SnPb3Se2Te2 (Fmm2)

SnPb3Se2Te2 was derived from Pb2SeTe (Pmm2) by replacing 25% of the Pb by Sn in an ordered pattern.

Method
Structure relaxed by r2SCAN in our DFT code. Also run on that structure: the hybrid HSE06 (our DFT code). Relaxed separately: PBEsol (our DFT code) and r2SCAN+rVV10+SOC (our DFT code).

Computing times, on virtual CPUs of a shared Intel Xeon server
Method | k-points | One run
r2SCAN (our DFT code) | 4×4×4 | 2.2 min on 1 CPU
r2SCAN (VASP) | 4×4×4 | not given
PBEsol (our DFT code) | 4×4×4 | 70 s on 1 CPU
SCAN+rVV10 (VASP) | 4×4×4 | not given
r2SCAN+rVV10+SOC (our DFT code) | 4×4×4 | 3.6 min on 2 CPUs
HSE06 (our DFT code) | 2×2×2 | 91 s on 1 CPU
PBE0 (our DFT code) | 2×2×2 | 95 s on 1 CPU
One run is the wall time to compute the 8-atom cell from scratch, at fixed geometry with those k-points, plus any analysis of its bands, orbitals and charges, which differs between methods.

Properties
Property | Method and value
Band gap (eV) | r2SCAN gives 0.28, HSE06 gives 0.43, PBEsol gives 0.00, r2SCAN+rVV10+SOC gives 0.00
Formation energy (eV/atom) | r2SCAN gives −0.502, PBEsol gives −0.398, r2SCAN+rVV10+SOC gives −0.425
Volume per atom (Å³) | r2SCAN gives 32.50, PBEsol gives 30.90, r2SCAN+rVV10+SOC gives 31.57

The r2SCAN gap is so narrow that the bands may be crossed or inverted. PBE0 typically makes a semiconductor's gap 0.5 eV too wide. The hybrid PBE0 in our DFT code disagrees on the band gap, giving 1.06 eV.

Stability
The polar vibrations of monochalcogenides of Ge, Sn or Pb are sensitive to the pseudopotential, the basis and, with a narrow gap or none, the k-mesh. Under one functional, two programs can differ on them by tens of cm⁻¹, and even on whether the cell is stable, so a difference between methods needn't come from the functional. At 0 K, PBEsol finds a vibration that is very soft or unstable.

Structure
The crystal is orthorhombic (Fmm2). Its primitive cell in extended XYZ format, in Å:
8
Lattice="-4.4718 0 -4.5981 4.4718 0 -4.5981 4.4718 -6.323 0" pbc="T T T"
Se -2.357 0 -2.687
Se 2.357 0 -2.687
Te 4.472 -3.137 -4.901
Te 0 -3.186 -4.901
Sn 0 0 -9.113
Pb 0 0 -4.607
Pb 2.236 -3.162 -2.533
Pb 2.236 -3.162 -7.131

Sn has 4 Se at 2.79 to 3.64 and 2 Te at 3.16 Å.